Relaxed structures: ScTaInC

One point defect at a time was put into strained ScTaInC: Sc vacancy; Sc-on-Ta antisite. The perfect cell has 32 atoms. Its lattice was held, and the atoms relaxed.

ScTaInC (P63mc), under +0.8% of biaxial strain in the (0001) plane, relaxed in PBEsol (VASP):
{"group": "P6_3mc", "cell": {"a": 3.232, "c": 14.58}, "sites": [["C", "2a", 0, 0, 0.4946], ["In", "2b", "1/3", "2/3", 0.2539], ["Sc", "2b", "1/3", "2/3", 0.5827], ["Ta", "2b", "1/3", "2/3", 0.9188]]}

A neutral Sc vacancy in ScTaInC (P63mc), under +0.8% of biaxial strain in the (0001) plane, 32-atom cell, relaxed in PBEsol (VASP):
{"group": "P3m1", "cell": {"a": 6.464, "c": 14.58}, "sites": [["C", "1c", "2/3", "1/3", 0.003], ["C", "1c", "2/3", "1/3", 0.505], ["C", "3d", 0.1668, 0.3336, 0.5047], ["C", "3d", 0.172, 0.3441, 0.0101], ["In", "1a", 0, 0, 0.2456], ["In", "1b", "1/3", "2/3", 0.7464], ["In", "3d", 0.3283, 0.1642, 0.7472], ["In", "3d", 0.5019, 0.0037, 0.2455], ["Sc", "1b", "1/3", "2/3", 0.4161], ["Sc", "3d", 0.0013, 0.5006, 0.9178], ["Sc", "3d", 0.3334, 0.1667, 0.4167], ["Ta", "1a", 0, 0, 0.5803], ["Ta", "1b", "1/3", "2/3", 0.0838], ["Ta", "3d", 0, 0.5, 0.5806], ["Ta", "3d", 0.3228, 0.1614, 0.0783]]}

A neutral Sc-on-Ta antisite in ScTaInC (P63mc), under +0.8% of biaxial strain in the (0001) plane, 32-atom cell, relaxed in PBEsol (VASP):
{"group": "P3m1", "cell": {"a": 6.464, "c": 14.58}, "sites": [["C", "1b", "1/3", "2/3", 0.0072], ["C", "1b", "1/3", "2/3", 0.5064], ["C", "3d", 0.3334, 0.1667, 0.5058], ["C", "3d", 0.3422, 0.1711, 0.0036], ["In", "1a", 0, 0, 0.7465], ["In", "1c", "2/3", "1/3", 0.245], ["In", "3d", 0.002, 0.501, 0.7456], ["In", "3d", 0.1706, 0.3411, 0.2476], ["Sc", "1a", 0, 0, 0.0859], ["Sc", "1a", 0, 0, 0.4172], ["Sc", "1c", "2/3", "1/3", 0.9126], ["Sc", "3d", 0.1661, 0.3322, 0.918], ["Sc", "3d", 0.5001, 0.0001, 0.418], ["Ta", "1c", "2/3", "1/3", 0.5817], ["Ta", "3d", 0.1664, 0.3328, 0.5815], ["Ta", "3d", 0.5025, 0.0049, 0.0792]]}
